Monoclinic In6GaP3Sb4 from first principles

In6GaP3Sb4 was derived from In6GaAs3Sb4 (Cm; itself made from InSb by substitution) by replacing As by P.

We optimised the atoms and lattice with plane-wave r2SCAN in VASP, keeping the symmetry. We then ran the hybrid HSE06 (VASP) on the result. For comparison we relaxed it with PBEsol (VASP).

Computing times, on virtual CPUs of a shared Intel Xeon server
Method | k-points | One run
r2SCAN (VASP) | 6×6×3 | 4.8 min on 16 CPUs
PBEsol (VASP) | 6×6×3 | 3.3 min on 8 CPUs
PBE0 (VASP) | 3×3×2 | 7.2 min on 16 CPUs
HSE06 (VASP) | 3×3×2 | 6.7 min on 16 CPUs
One run is the wall time to compute the 14-atom cell from scratch, at fixed geometry with those k-points, plus any analysis of its bands, orbitals and charges, which differs between methods.

Spin-orbit coupling is left out of the properties listed below, though the crystal holds Sb. The formation energy's elemental references include orthorhombic P.

The crystal is monoclinic (Cm). Its primitive cell in POSCAR format:
In6GaP3Sb4
1.0
0 -4.3927 0
-9.5582 2.1963 -0.0344
3.9886 0 -9.9378
Ga P In Sb
1 3 6 4
Direct
0.7048 0.4096 0.1322
0.711 0.422 0.912
0.5748 0.1495 0.4524
0.15 0.3 0.1709
0.0136 0.0272 0.003
0.5857 0.1714 0.7014
0.1348 0.2697 0.4028
0.278 0.5561 0.885
0.8521 0.7041 0.5775
0.4347 0.8695 0.302
0.2746 0.5491 0.6196
0.8464 0.6928 0.3133
0.4337 0.8673 0.0406
0.0059 0.0117 0.7372

Ga has 3 P at 2.40 to 2.53 and 1 Sb at 2.69 Å.

Property | Method and value
Band gap (eV) | r2SCAN gives 0.00, HSE06 gives 0.32, PBEsol gives 0.00
Formation energy (eV/atom) | r2SCAN gives −0.242, PBEsol gives −0.090
Volume per atom (Å³) | r2SCAN gives 29.85, PBEsol gives 29.39

It has no band gap in r2SCAN. PBE0 typically makes a semiconductor's gap 0.5 eV too wide. The hybrid PBE0 in the program VASP disagrees on the band gap, giving 0.87 eV.

At 0 K, the machine-learned potential PET-MAD-S 1.6+D3(BJ) finds no imaginary vibration in a supercell of 56 atoms.